Relaxed structures: PdAu

Films of PdAu with (11-20) faces were cut to different thicknesses. Each has the bulk's composition, and bare surfaces. Indices refer to the conventional cell of the ordered crystal (R-3m). On the cubic axes of the simpler crystal in which Pd and Au aren't told apart, (11-20) is of the type {110}. The in-plane lattice was held at the bulk's, and all atoms relaxed.

The (11-20) surface of PdAu (R-3m), 4.2 Å film, relaxed in PBEsol (VASP):
6
Lattice="4.8515 -0.0001 0 -1.6393 4.6013 0 0 0 15.8201" pbc="T T F"
Au -0.82 2.301 6.524
Pd 2.426 0 6.608
Au 0 0 7.91
Pd 1.606 2.301 7.91
Pd 2.426 0 9.212
Au -0.82 2.301 9.296
